Relaxed structures: Ba2FeGe2O7

In Ba2FeGe2O7, one Ge atom in 8 was replaced by Al, Ga or Bi. All runs used one cell of 48 atoms, in which the atoms and the lattice relaxed.

Ba2FeGe2O7 (P-421m), spin-polarized, relaxed in r2SCAN:
{"group": "P-42_1m", "cell": {"a": 8.51, "c": 5.482}, "sites": [["Ba", "4e", 0.1666, 0.6666, 0.4922], ["Fe", "2a", 0, 0, 0], ["Ge", "4e", 0.1384, 0.3616, 0.9693], ["O", "2c", 0, 0.5, 0.8439], ["O", "4e", 0.1346, 0.3654, 0.2842], ["O", "8f", 0.0797, 0.187, 0.824]]}

Ba2FeGe2O7 (P-421m), spin-polarized, relaxed in PBEsol:
{"group": "P-42_1m", "cell": {"a": 8.442, "c": 5.467}, "sites": [["Ba", "4e", 0.1664, 0.6664, 0.4917], ["Fe", "2a", 0, 0, 0], ["Ge", "4e", 0.1395, 0.3605, 0.9699], ["O", "2c", 0, 0.5, 0.8386], ["O", "4e", 0.1345, 0.3655, 0.2872], ["O", "8f", 0.0801, 0.1837, 0.8205]]}

Ba2FeGe2O7 (P-421m), spin-polarized, relaxed in r2SCAN+rVV10:
{"group": "P-42_1m", "cell": {"a": 8.482, "c": 5.445}, "sites": [["Ba", "4e", 0.1663, 0.6663, 0.4928], ["Fe", "2a", 0, 0, 0], ["Ge", "4e", 0.1386, 0.3614, 0.9696], ["O", "2c", 0, 0.5, 0.8439], ["O", "4e", 0.1346, 0.3654, 0.2862], ["O", "8f", 0.0795, 0.1867, 0.8225]]}

Ba2FeGe2O7 (P-421m), spin-polarized, relaxed in HSE06:
{"group": "P-42_1m", "cell": {"a": 8.503, "c": 5.513}, "sites": [["Ba", "4e", 0.1667, 0.6667, 0.4909], ["Fe", "2a", 0, 0, 0], ["Ge", "4e", 0.1385, 0.3615, 0.9641], ["O", "2c", 0, 0.5, 0.8411], ["O", "4e", 0.1359, 0.3641, 0.2766], ["O", "8f", 0.08, 0.1874, 0.8197]]}

Ba2FeGe2O7 (P-421m), spin-polarized, relaxed in HISS:
{"group": "P-42_1m", "cell": {"a": 8.474, "c": 5.487}, "sites": [["Ba", "4e", 0.1663, 0.6663, 0.4915], ["Fe", "2a", 0, 0, 0], ["Ge", "4e", 0.1383, 0.3617, 0.9628], ["O", "2c", 0, 0.5, 0.8433], ["O", "4e", 0.1361, 0.3639, 0.2746], ["O", "8f", 0.0798, 0.1883, 0.8198]]}

Al substituting for Ge in Ba2FeGe2O7 (P-421m), 1 in 8, spin-polarized, relaxed in r2SCAN:
48
Lattice="8.4387 -0.0004 5.5268 0.0076 8.4308 5.5147 -8.4308 -0.0076 5.5147" pbc="T T T"
Fe 0.018 0.038 0.065
Ba -1.362 2.809 2.753
O 1.153 3.066 3.962
O -1.566 0.66 4.516
O -3.517 2.682 4.538
O 4.185 0.034 4.645
O -4.243 0.024 4.669
Ge -3.035 1.186 5.336
Ge 5.397 1.163 5.344
Fe -4.25 4.193 5.579
Ge 1.179 3.04 5.684
Ge -1.172 5.391 5.69
O 0.005 4.214 6.376
O -7.757 1.549 6.498
O 0.68 1.551 6.478
O -5.768 3.538 6.498
O 2.668 3.539 6.478
O -2.66 4.894 6.498
O -0.675 6.879 6.498
O 5.375 1.135 7.067
O -3.041 1.152 7.059
O 3.067 7.26 7.059
Ba -5.63 1.411 8.161
Ba -2.817 7.036 8.245
Ba 2.783 1.436 8.281
Ba -7.02 5.574 8.268
Ba -1.318 2.801 8.372
Ba 1.418 5.537 8.372
O 1.158 3.061 9.48
O -1.161 5.38 9.5
O 7.299 5.359 9.494
O -4.872 5.778 10.031
O -1.556 0.612 10.063
O -3.484 2.66 10.065
O 3.608 5.775 10.063
O -6.893 7.728 10.053
O 1.559 7.703 10.065
Ge -5.398 7.247 10.851
Ge 3.064 7.253 10.859
Fe -4.195 4.218 11.025
Fe 0.001 8.415 11.025
Al 1.173 3.046 11.209
Ge -1.153 5.372 11.23
O 0.006 4.213 11.885
O -2.662 4.903 12.027
O -0.684 6.881 12.027
O 3.092 7.275 12.582
Ba -2.809 7.029 13.755

Al substituting for Ge in Ba2FeGe2O7 (P-421m), 1 in 8, spin-polarized, relaxed in PBEsol:
48
Lattice="8.386 -0.0001 5.5025 0.0103 8.3756 5.4867 -8.3756 -0.0103 5.4867" pbc="T T T"
Fe 0.016 0.037 0.064
Ba -1.351 2.787 2.741
O 1.151 3.042 3.926
O -1.524 0.659 4.479
O -3.495 2.678 4.496
O -4.204 0.011 4.617
O 4.141 0.052 4.596
Ge -3.005 1.182 5.313
Ge 5.367 1.165 5.324
Fe -4.22 4.166 5.55
Ge 1.186 3.007 5.656
Ge -1.165 5.358 5.654
O 0.011 4.182 6.372
O -7.706 1.527 6.479
O 0.684 1.512 6.469
O -5.72 3.513 6.479
O 2.681 3.509 6.469
O -2.658 4.861 6.479
O -0.668 6.851 6.479
O -3.022 1.138 7.044
O 3.055 7.215 7.044
O 5.34 1.125 7.055
Ba -5.595 1.402 8.105
Ba 2.768 1.425 8.25
Ba -6.97 5.533 8.228
Ba -2.794 6.987 8.194
Ba -1.306 2.779 8.333
Ba 1.414 5.499 8.333
O 1.145 3.048 9.413
O -1.15 5.343 9.437
O 7.263 5.316 9.426
O -1.529 0.602 9.995
O -3.447 2.673 10.004
O -4.842 5.707 9.966
O 3.591 5.722 9.995
O 1.52 7.64 10.004
O -6.861 7.678 9.983
Ge -5.364 7.187 10.8
Ge 3.038 7.201 10.81
Fe -4.165 4.189 10.975
Fe 0.004 8.358 10.975
Al 1.169 3.024 11.148
Ge -1.153 5.346 11.174
O 0.006 4.187 11.854
O -2.667 4.875 11.99
O -0.682 6.86 11.99
O 3.078 7.229 12.541
Ba -2.79 6.983 13.696

Al substituting for Ge in Ba2FeGe2O7 (P-421m), 1 in 8, spin-polarized, relaxed in r2SCAN+rVV10:
48
Lattice="8.4105 0.0004 5.4921 0.0079 8.403 5.4808 -8.403 -0.0079 5.4808" pbc="T T T"
Fe 0.018 0.038 0.066
Ba -1.357 2.803 2.734
O 1.151 3.054 3.929
O -1.558 0.658 4.48
O -3.51 2.675 4.499
O -4.228 0.023 4.642
O 4.165 0.04 4.615
Ge -3.024 1.186 5.303
Ge 5.381 1.162 5.311
Fe -4.235 4.18 5.547
Ge 1.178 3.027 5.649
Ge -1.17 5.375 5.656
O 0.006 4.2 6.337
O 0.676 1.542 6.447
O 2.663 3.53 6.447
O -7.735 1.544 6.469
O -5.749 3.529 6.469
O -2.651 4.874 6.468
O -0.668 6.857 6.468
O 5.358 1.131 7.032
O -3.031 1.152 7.025
O 3.054 7.236 7.025
Ba -5.609 1.403 8.115
Ba 2.778 1.428 8.232
Ba -7 5.554 8.215
Ba -2.81 7.016 8.196
Ba -1.312 2.794 8.315
Ba 1.412 5.518 8.315
O 1.155 3.05 9.414
O 7.274 5.342 9.427
O -1.158 5.364 9.432
O -1.551 0.601 9.99
O -3.471 2.655 9.994
O -4.856 5.756 9.961
O 3.604 5.756 9.99
O -6.873 7.708 9.98
O 1.55 7.677 9.994
Ge -5.384 7.222 10.784
Ge 3.052 7.227 10.791
Fe -4.182 4.204 10.955
Fe 0.001 8.387 10.955
Al 1.171 3.035 11.141
Ge -1.152 5.358 11.16
O 0.006 4.2 11.81
O -2.656 4.885 11.961
O -0.679 6.861 11.961
O 3.082 7.25 12.513
Ba -2.803 7.008 13.674

Al substituting for Ge in Ba2FeGe2O7 (P-421m), 1 in 8, spin-polarized, relaxed in HSE06:
48
Lattice="8.4406 -0.0043 5.5415 0.0013 8.435 5.533 -8.435 -0.0013 5.533" pbc="T T T"
Fe 0.023 0.035 0.063
Ba -1.37 2.812 2.765
O 1.136 3.082 3.994
O -1.611 0.654 4.511
O -3.5 2.716 4.567
O -4.302 0.084 4.676
Ge 5.41 1.147 5.345
Ge -3.053 1.197 5.341
Fe -4.252 4.194 5.596
Ge 1.149 3.069 5.715
Ge -1.2 5.419 5.725
O -0.028 4.246 6.405
O -7.739 1.526 6.53
O 0.652 1.588 6.506
O -5.745 3.521 6.53
O 2.631 3.566 6.506
O -2.695 4.931 6.526
O -0.713 6.913 6.526
O 5.386 1.134 7.065
O -3.047 1.162 7.06
O 3.056 7.265 7.06
Ba -5.627 1.409 8.223
Ba 2.762 1.456 8.26
Ba -7.028 5.587 8.298
Ba -2.833 7.051 8.304
Ba -1.319 2.8 8.407
Ba 1.418 5.537 8.407
O 1.176 3.042 9.533
O -1.152 5.37 9.549
O 7.272 5.383 9.548
O -4.87 5.827 10.044
O -1.52 0.642 10.105
O -3.506 2.621 10.072
O 3.576 5.738 10.105
O -6.933 7.717 10.1
O 1.597 7.724 10.072
O 4.257 8.397 10.183
Ge 3.073 7.243 10.878
Ge -5.414 7.27 10.874
Fe -4.203 4.222 11.046
Fe -0.003 8.421 11.046
Al 1.191 3.027 11.261
Ge -1.136 5.354 11.278
O 0.025 4.193 11.933
O -2.637 4.886 12.069
O -0.667 6.856 12.069
O 3.085 7.267 12.598
Ba -2.8 7.018 13.746

Ga substituting for Ge in Ba2FeGe2O7 (P-421m), 1 in 8, spin-polarized, relaxed in r2SCAN:
48
Lattice="8.4495 0.0027 5.5362 0.0086 8.4436 5.5272 -8.4436 -0.0086 5.5272" pbc="T T T"
Fe 0.01 0.019 0.062
Ba -1.364 2.809 2.764
O 1.15 3.076 3.972
O -1.575 0.668 4.527
O -3.533 2.684 4.551
O -4.251 0.025 4.674
O 4.199 0.027 4.658
Ge -3.047 1.187 5.347
Ge 5.408 1.164 5.355
Fe -4.236 4.207 5.589
Ge 1.179 3.047 5.693
Ge -1.17 5.396 5.703
O 0.006 4.22 6.389
O 0.682 1.554 6.481
O 2.672 3.544 6.481
O -2.655 4.9 6.517
O -0.674 6.881 6.517
O -7.794 1.494 6.578
O -5.72 3.568 6.578
O 5.385 1.131 7.078
O -3.053 1.153 7.07
O 3.073 7.279 7.07
Ba -5.638 1.412 8.198
Ba 2.801 1.425 8.265
Ba -7.026 5.582 8.292
Ba -2.817 7.043 8.269
Ba -1.338 2.809 8.376
Ba 1.417 5.564 8.376
O 1.16 3.066 9.412
O -1.156 5.382 9.526
O 7.304 5.375 9.517
O -1.554 0.621 10.085
O -3.492 2.659 10.091
O -4.885 5.793 10.054
O 3.605 5.78 10.085
O 1.567 7.718 10.091
O -6.901 7.751 10.078
Ge -5.405 7.264 10.874
Ge 3.071 7.262 10.882
Fe -4.207 4.227 11.04
Fe -0.001 8.433 11.04
Ga 1.196 3.03 11.21
Ge -1.166 5.392 11.257
O -0.021 4.247 11.959
O -2.685 4.931 12.041
O -0.705 6.911 12.041
O 3.103 7.284 12.605
Ba -2.815 7.042 13.778

Ga substituting for Ge in Ba2FeGe2O7 (P-421m), 1 in 8, spin-polarized, relaxed in PBEsol:
48
Lattice="8.395 0.0035 5.5131 0.0116 8.3868 5.5007 -8.3868 -0.0116 5.5007" pbc="T T T"
Fe 0.008 0.02 0.059
Ba -1.351 2.786 2.754
O 1.149 3.05 3.938
O -1.532 0.663 4.489
O -3.507 2.679 4.511
O -4.209 0.01 4.623
O 4.153 0.046 4.61
Ge -3.013 1.181 5.325
Ge 5.375 1.169 5.334
Fe -4.207 4.179 5.56
Ge 1.187 3.012 5.668
Ge -1.162 5.361 5.669
O 0.014 4.186 6.387
O 0.687 1.513 6.475
O 2.686 3.512 6.475
O -2.652 4.865 6.501
O -0.666 6.851 6.501
O -7.743 1.473 6.559
O -5.672 3.544 6.559
O -3.03 1.136 7.057
O 5.346 1.126 7.066
O 3.063 7.229 7.057
Ba -5.602 1.403 8.141
Ba 2.787 1.412 8.237
Ba -2.793 6.992 8.217
Ba -1.327 2.788 8.339
Ba -6.974 5.539 8.255
Ba 1.411 5.526 8.339
O 1.147 3.053 9.348
O -1.146 5.346 9.466
O 7.267 5.331 9.452
O -1.529 0.614 10.019
O -3.457 2.673 10.028
O -4.851 5.719 9.989
O 3.585 5.728 10.019
O -6.867 7.695 10.012
O 1.526 7.656 10.028
Ge -5.368 7.201 10.826
Ge 3.042 7.211 10.835
Fe -4.175 4.197 10.995
Fe 0.003 8.374 10.995
Ga 1.191 3.008 11.149
Ge -1.165 5.365 11.205
O -0.02 4.22 11.932
O -2.69 4.902 12.009
O -0.703 6.889 12.009
O 3.085 7.24 12.566
Ba -2.795 6.995 13.724

Ga substituting for Ge in Ba2FeGe2O7 (P-421m), 1 in 8, spin-polarized, relaxed in r2SCAN+rVV10:
48
Lattice="8.4201 0.0035 5.5018 0.0089 8.4146 5.4936 -8.4146 -0.0089 5.4936" pbc="T T T"
Fe 0.01 0.02 0.063
Ba -1.36 2.804 2.746
O 1.146 3.066 3.939
O -1.568 0.663 4.489
O -3.524 2.678 4.513
O -4.237 0.025 4.646
O 4.182 0.03 4.628
Ge -3.035 1.187 5.314
Ge 5.391 1.163 5.321
Fe -4.223 4.193 5.557
Ge 1.178 3.034 5.659
Ge -1.168 5.38 5.67
O 0.678 1.545 6.45
O 2.667 3.534 6.45
O 0.007 4.205 6.351
O -2.647 4.879 6.488
O -0.668 6.858 6.488
O -7.77 1.488 6.551
O -5.7 3.559 6.551
O 5.367 1.129 7.043
O -3.041 1.151 7.036
O 3.061 7.253 7.036
Ba -5.616 1.404 8.154
Ba 2.796 1.416 8.215
Ba -7.007 5.562 8.24
Ba -2.81 7.021 8.222
Ba -1.332 2.801 8.32
Ba 1.411 5.544 8.32
O 1.157 3.054 9.347
O -1.153 5.365 9.457
O 7.277 5.358 9.451
O -1.548 0.613 10.013
O -3.481 2.653 10.018
O -4.866 5.771 9.983
O 3.599 5.759 10.013
O -6.881 7.726 10.006
O 1.559 7.693 10.018
Ge -5.39 7.237 10.808
Ge 3.058 7.235 10.815
Fe -4.192 4.213 10.97
Fe -0.001 8.404 10.97
Ga 1.195 3.016 11.142
Ge -1.163 5.375 11.187
O -0.02 4.231 11.885
O -2.677 4.911 11.976
O -0.699 6.889 11.976
O 3.091 7.26 12.536
Ba -2.809 7.021 13.697

Ga substituting for Ge in Ba2FeGe2O7 (P-421m), 1 in 8, spin-polarized, relaxed in HSE06:
48
Lattice="8.4529 0 5.5521 0.0043 8.4486 5.5456 -8.4486 -0.0043 5.5456" pbc="T T T"
Fe 0.015 0.014 0.066
Ba -1.371 2.81 2.777
O 1.134 3.092 4.001
O -1.621 0.654 4.519
O -3.509 2.719 4.582
O -4.315 0.089 4.682
Ge 5.421 1.149 5.357
Ge -3.063 1.197 5.352
Fe -4.236 4.207 5.612
Ge 1.152 3.074 5.722
Ge -1.196 5.422 5.739
O -0.023 4.25 6.417
O 0.657 1.589 6.506
O 2.637 3.569 6.506
O -2.686 4.936 6.547
O -0.71 6.912 6.547
O -7.775 1.472 6.606
O -5.698 3.548 6.606
O 5.393 1.135 7.077
O -3.054 1.159 7.071
O 3.067 7.281 7.071
Ba 2.782 1.445 8.24
Ba -5.634 1.408 8.256
Ba -7.032 5.593 8.322
Ba -2.832 7.058 8.328
Ba -1.336 2.806 8.412
Ba 1.421 5.562 8.412
O 1.177 3.05 9.466
O -1.147 5.374 9.576
O 7.281 5.399 9.573
O -1.519 0.649 10.131
O -3.512 2.621 10.097
O 3.577 5.746 10.131
O -4.877 5.843 10.065
O -6.942 7.731 10.128
O 1.606 7.738 10.097
O 4.271 8.408 10.209
Ge -5.419 7.285 10.897
Ge 3.081 7.254 10.902
Fe -4.213 4.23 11.062
Fe -0.003 8.439 11.062
Ga 1.211 3.016 11.263
Ge -1.15 5.376 11.307
O -0.003 4.229 12.01
O -2.661 4.916 12.085
O -0.689 6.887 12.085
O 3.096 7.282 12.622
Ba -2.805 7.031 13.773

Ga substituting for Ge in Ba2FeGe2O7 (P-421m), 1 in 8, spin-polarized, relaxed in HISS:
48
Lattice="8.4246 -0.0003 5.5262 0.0046 8.4197 5.5187 -8.4197 -0.0046 5.5187" pbc="T T T"
Fe 0.014 0.015 0.063
Ba -1.363 2.804 2.761
O 1.133 3.08 3.995
O -1.623 0.653 4.499
O -3.501 2.702 4.565
O -4.297 0.085 4.672
Ge 5.4 1.144 5.326
Ge -3.055 1.191 5.32
Fe -4.222 4.193 5.582
Ge 1.147 3.065 5.703
Ge -1.188 5.401 5.714
O -0.023 4.235 6.375
O 0.654 1.591 6.476
O 2.621 3.558 6.476
O -2.669 4.918 6.507
O -0.706 6.882 6.507
O -7.75 1.471 6.571
O -5.683 3.538 6.571
O 5.374 1.131 7.034
O -3.042 1.156 7.028
O 3.057 7.255 7.028
Ba -5.612 1.4 8.221
Ba 2.779 1.433 8.204
Ba -7.012 5.57 8.28
Ba -2.824 7.036 8.287
Ba -1.328 2.798 8.368
Ba 1.414 5.54 8.368
O 1.175 3.038 9.431
O -1.145 5.357 9.539
O 7.258 5.378 9.535
O -4.86 5.831 10.018
O -1.522 0.642 10.088
O -3.5 2.603 10.051
O 3.57 5.734 10.088
O -6.91 7.709 10.083
O 1.609 7.712 10.051
O 4.255 8.381 10.173
Ge 3.073 7.232 10.845
Ge -5.398 7.262 10.839
Fe -4.199 4.216 11.007
Fe -0.004 8.411 11.007
Ga 1.207 3.005 11.217
Ge -1.144 5.356 11.258
O -0.002 4.214 11.94
O -2.643 4.896 12.026
O -0.684 6.855 12.026
O 3.086 7.258 12.553
Ba -2.798 7.011 13.711

Bi substituting for Ge in Ba2FeGe2O7 (P-421m), 1 in 8, spin-polarized, relaxed in r2SCAN:
48
Lattice="8.4869 0.0612 5.6247 0.0992 8.4468 5.5664 -8.4472 -0.0973 5.5637" pbc="T T T"
O 0.425 1.343 1.367
Ba -1.354 2.796 2.789
Ba 2.855 1.423 2.896
O 1.146 3.133 3.983
O -1.625 0.627 4.588
O -4.335 0.075 4.689
O -3.539 2.709 4.676
Ge -3.086 1.168 5.407
Ge 5.465 1.182 5.42
Ge 1.209 3.069 5.705
Ge -1.118 5.396 5.743
Fe 0.043 8.429 5.746
Fe -4.153 4.237 5.757
O 0.734 1.546 6.446
O 0.039 4.217 6.422
O 2.722 3.565 6.453
O -2.575 4.921 6.609
O -0.625 6.847 6.609
O -5.495 3.756 6.953
O -3.082 1.084 7.131
O 5.41 1.168 7.146
O 3.195 7.363 7.133
Ba 2.848 1.425 8.154
Ba -1.374 2.822 8.392
Ba -6.959 5.536 8.36
Ba 1.455 5.644 8.383
Ba -2.752 7.036 8.379
O 1.082 3.181 9.199
O -1.085 5.367 9.593
O 7.361 5.465 9.649
O -1.473 0.609 10.207
O -3.499 2.556 10.173
O 3.664 5.742 10.213
O -4.784 5.81 10.157
O -6.867 7.727 10.232
O 1.719 7.766 10.168
O 4.404 8.415 10.305
Ge -5.33 7.272 10.972
Ge 3.189 7.255 10.984
Fe -4.122 4.197 11.114
Fe 0.084 8.4 11.109
Bi 1.569 2.717 11.206
Ge -1.015 5.299 11.32
O 0.167 4.135 11.984
O -2.522 4.811 12.114
O -0.543 6.811 12.114
O 3.205 7.315 12.71
Ba -2.696 6.975 13.827

Bi substituting for Ge in Ba2FeGe2O7 (P-421m), 1 in 8, spin-polarized, relaxed in PBEsol:
48
Lattice="8.41 0.0503 5.606 0.0822 8.378 5.5564 -8.3778 -0.0818 5.5559" pbc="T T T"
Fe -0.025 0.013 0.193
O 0.449 1.323 1.418
Ba -1.335 2.769 2.788
Ba 2.826 1.409 2.875
O 1.141 3.093 3.979
O -4.283 0.058 4.647
O -1.571 0.615 4.551
O -3.499 2.697 4.642
Ge -3.04 1.157 5.392
Ge 5.421 1.187 5.408
Ge 1.2 3.035 5.708
Ge -1.13 5.365 5.71
Fe -4.155 4.178 5.751
O 0.038 4.2 6.432
O 0.708 1.511 6.477
O 2.724 3.524 6.476
O -2.59 4.883 6.592
O -0.649 6.826 6.591
O -5.465 3.704 6.977
O -3.039 1.064 7.124
O 5.344 1.174 7.142
O 3.171 7.274 7.125
Ba 2.819 1.415 8.156
Ba -6.912 5.488 8.345
Ba -2.748 6.983 8.33
Ba -1.374 2.817 8.37
Ba 1.418 5.609 8.372
O 1.054 3.181 9.149
O -1.107 5.342 9.559
O 7.293 5.401 9.588
O -3.497 2.576 10.126
O -4.758 5.724 10.108
O 1.659 7.733 10.127
O -1.426 0.67 10.188
O 3.564 5.66 10.19
O -6.839 7.652 10.198
O 4.365 8.33 10.254
Ge -5.299 7.193 10.949
Ge 3.129 7.192 10.964
Fe -4.105 4.165 11.092
Fe 0.07 8.341 11.092
Bi 1.545 2.692 11.16
Ge -1.039 5.274 11.294
O 0.134 4.103 11.979
O -2.557 4.791 12.107
O -0.558 6.793 12.107
O 3.143 7.27 12.698
Ba -2.691 6.927 13.797

Bi substituting for Ge in Ba2FeGe2O7 (P-421m), 1 in 8, spin-polarized, relaxed in r2SCAN+rVV10:
48
Lattice="8.4512 0.0622 5.5876 0.0983 8.4144 5.5322 -8.4142 -0.0973 5.5307" pbc="T T T"
O 0.423 1.334 1.377
Ba -1.355 2.795 2.772
Ba 2.842 1.419 2.886
O 1.135 3.125 3.952
O -1.619 0.621 4.551
O -3.533 2.702 4.63
O -4.322 0.075 4.654
Ge -3.077 1.167 5.37
Ge 5.449 1.18 5.383
Ge 1.203 3.058 5.672
Fe -4.14 4.219 5.724
Ge -1.118 5.382 5.709
Fe 0.043 8.402 5.714
O 0.718 1.542 6.418
O 2.716 3.548 6.421
O 0.044 4.213 6.388
O -2.568 4.898 6.579
O -0.627 6.829 6.578
O -5.477 3.737 6.925
O -3.075 1.084 7.092
O 5.393 1.165 7.108
O 3.176 7.339 7.094
Ba 2.839 1.419 8.107
Ba -1.369 2.813 8.333
Ba -6.944 5.517 8.307
Ba 1.45 5.625 8.332
Ba -2.746 7.01 8.331
O 1.08 3.172 9.141
O -1.081 5.344 9.523
O 7.327 5.45 9.579
O -1.459 0.614 10.129
O -3.492 2.548 10.1
O 3.644 5.714 10.135
O -4.769 5.784 10.086
O 1.712 7.747 10.099
O -6.85 7.699 10.156
O 4.396 8.374 10.24
Ge -5.317 7.243 10.902
Ge 3.176 7.223 10.915
Fe -4.106 4.182 11.043
Fe 0.08 8.368 11.041
Bi 1.576 2.689 11.137
Ge -1.007 5.271 11.247
O 0.17 4.105 11.909
O -2.513 4.787 12.046
O -0.532 6.78 12.046
O 3.193 7.282 12.64
Ba -2.69 6.952 13.736

Bi substituting for Ge in Ba2FeGe2O7 (P-421m), 1 in 8, spin-polarized, relaxed in HISS (doubtful: this method may have relaxed the cell to another structure than the given one):
48
Lattice="8.5358 0.0771 5.6721 0.1239 8.4344 5.6008 -8.4276 -0.062 5.5068" pbc="T T T"
Ba 2.901 1.444 2.879
O 1.179 3.107 4.032
O -1.603 0.733 4.501
O -4.291 0.194 4.685
O -3.424 2.825 4.794
Ge 5.411 1.117 5.447
Ge -3.017 1.227 5.382
Ge 1.222 3.06 5.742
Ge -1.047 5.41 5.764
Fe -4.082 4.266 5.869
O 0.869 1.504 6.409
O -0.045 4.105 6.42
O 2.662 3.66 6.52
O -7.963 1.499 6.595
O -2.551 5.08 6.591
O -0.45 6.793 6.623
O -2.992 1.082 7.084
O 5.405 1.141 7.16
O -5.143 3.797 7.229
O 3.232 7.364 7.163
Ba 2.8 1.339 8.169
Ba 1.456 5.604 8.346
Ba -1.464 2.842 8.447
Ba 7.224 2.9 8.404
Ba -6.803 5.512 8.445
Ba -2.671 7.083 8.4
O 0.945 2.986 9.256
O -1.036 5.379 9.625
O 7.474 5.493 9.733
O -1.557 0.58 10.147
O -3.567 2.517 10.189
O -4.595 5.899 10.192
O -6.705 7.74 10.153
O 1.732 7.653 10.153
O 3.629 5.638 10.373
O 4.381 8.344 10.369
Ge 3.166 7.206 11.014
Ge -5.218 7.333 10.958
Fe -4.062 4.211 11.15
Fe 0.124 8.428 11.074
Bi 1.647 2.94 11.172
Ge -0.959 5.373 11.34
Fe 8.608 8.5 11.281
O 0.401 4.42 11.973
O -2.374 4.711 12.135
O -0.693 6.928 12.066
O 3.191 7.316 12.72
Ba -2.606 7.018 13.854
